Trigonal Ta2Re2S7Se from first principles

This crystal was built from Ta2Mo2S7Se (P3m1; itself made from MoS2 by substitution) by replacing Mo by Re.

How was it computed?
GPAW relaxed the cell in PBE+D3(BJ), with GPAW's PBE PAW data sets, plane waves to 500 eV, Gaussian smearing of 0.1 eV, D3(BJ) dispersion.

Computing times, on virtual CPUs of a shared server
Method | k-points | One run
PBE+D3(BJ) (GPAW) | 11×11×1 | 11 min on 8 CPUs
One run is the wall time to compute the 12-atom cell from scratch, at fixed geometry with those k-points, plus any analysis of its bands, orbitals and charges, which differs between methods.

A machine-learned potential finds that this structure, once disturbed, distorts and gains at least 28 meV per atom. The density of states is a broadened average over interpolated bands, and can be 20% or more from the value at the Fermi level itself. The formation energy's elemental references include the S8 molecule. The spins were started parallel, and another order may lie lower.

Where are the atoms?
The crystal is trigonal (P3m1). Its primitive cell in POSCAR format:
Ta2Re2S7Se
1.0
-1.63 2.8232 0
-1.63 -2.8232 0
0 0 23.6452
S Se Re Ta
7 1 2 2
Direct
0.6667 0.3333 0.307
0.3333 0.6667 0.189
0.6667 0.3333 0.4406
0.6667 0.3333 0.8116
0.3333 0.6667 0.6949
0.6667 0.3333 0.9372
0.3333 0.6667 0.5613
0.3333 0.6667 0.0549
0.6667 0.3333 0.1276
0.3333 0.6667 0.874
0.3333 0.6667 0.3741
0.6667 0.3333 0.6278

What does the calculation predict?
Property | PBE+D3(BJ)
Formation energy (eV/atom) | −0.763
Spin moment per atom (μB) | 0.02
Volume per atom (Å³) | 18.14
Density of states within 0.4 eV of E_F (states/eV per atom) | 0.70

It has no band gap in PBE+D3(BJ), and the states at the Fermi level are mainly Re d and Ta d.